Relaxed structures: HfW2TiO8

In HfW2TiO8, a fraction x of the W atoms was replaced by Mo. Every composition used one cell of 12 atoms with 2 of these sites, and the atoms and the lattice relaxed.

HfW2TiO8 (Pmmm), unstable to distortion according to a learned potential, relaxed in PBE (GPAW):
{"group": "Pmmm", "cell": {"a": 2.964, "b": 6.776, "c": 6.987}, "sites": [["Hf", "1b", 0.5, 0, 0], ["O", "2m", 0, 0.2089, 0], ["O", "2n", 0, 0.2938, 0.5], ["O", "2s", 0.5, 0, 0.299], ["O", "2t", 0.5, 0.5, 0.2039], ["Ti", "1h", 0.5, 0.5, 0.5], ["W", "1c", 0, 0, 0.5], ["W", "1e", 0, 0.5, 0]]}
